Crystal record: MoNiCuAl (Pmmm)

MoNiCuAl was built from MoPtCuAl (Pmmm; itself made from Pt2CuAl by substitution) by replacing Pt by Ni.

VASP relaxed the cell in PBEsol, with PBE PAW potentials (Al, Ni, Cu, Mo_sv), a 500 eV cutoff, Gaussian smearing of 0.1 eV.

Computing times, on virtual CPUs of a shared server
Method | k-points | One run
PBEsol (VASP) | 10×10×10 | 1.7 min on 1 CPU
One run is the wall time to compute the 4-atom cell from scratch, at fixed geometry with those k-points, plus any analysis of its bands, orbitals and charges, which differs between methods.

The density of states is a broadened average over interpolated bands, and can be 20% or more from the value at the Fermi level itself. The properties listed below are for a state with no moment on Ni. The Fermi velocity is from interpolated bands, which at times puts it 10 to 20% too low.

Method | Formation energy (eV/atom) | Volume per atom (Å³) | Density of states at E_F (states/eV per atom) | Mean Fermi velocity (10⁵ m/s)
PBEsol | −0.048 | 12.84 | 1.03 | 2.6

It has no band gap in PBEsol, and the states at the Fermi level are mainly Ni d and Mo d. The machine-learned potential SevenNet-0 has no result, as it relaxes the parent to another structure. The force field EAM has no result, as it relaxes the crystal to another structure.

data_MoNiCuAl
_symmetry_space_group_name_H-M 'Pmmm'
_symmetry_Int_Tables_number 47
_cell_length_a 3.657
_cell_length_b 3.697
_cell_length_c 3.799
_cell_angle_alpha 90
_cell_angle_beta 90
_cell_angle_gamma 90
loop_
_atom_site_label
_atom_site_fract_x
_atom_site_fract_y
_atom_site_fract_z
Al1 0 0 0
Cu1 0.5 0.5 0
Mo1 0.5 0 0.5
Ni1 0 0.5 0.5